Relaxed structures: FeAs2

In FeAs2, every As atom was replaced by P or Sb. Each began in the structure of FeAs2, and the atoms and the lattice relaxed within its symmetry.

FeAs2 (Pnnm), relaxed in vdW-DF (SIESTA):
{"group": "Pnnm", "cell": {"a": 5.425, "b": 6.149, "c": 2.983}, "sites": [["As", "4g", 0.1795, 0.3618, 0], ["Fe", "2a", 0, 0, 0]]}

FeSb2 (Pnnm), relaxed in vdW-DF (SIESTA):
{"group": "Pnnm", "cell": {"a": 5.979, "b": 6.715, "c": 3.285}, "sites": [["Fe", "2a", 0, 0, 0], ["Sb", "4g", 0.1896, 0.3552, 0]]}

FeP2 (Pnnm), held on the lattice of FeAs2, relaxed in PBEsol (our DFT code):
{"group": "Pnnm", "cell": {"a": 5.244, "b": 5.907, "c": 2.84}, "sites": [["Fe", "2a", 0, 0, 0], ["P", "4g", 0.1749, 0.3693, 0]]}

FeP2 (Pnnm), held on the lattice of FeAs2, relaxed in r2SCAN (our DFT code):
{"group": "Pnnm", "cell": {"a": 5.25, "b": 5.967, "c": 2.872}, "sites": [["Fe", "2a", 0, 0, 0], ["P", "4g", 0.1735, 0.3732, 0]]}
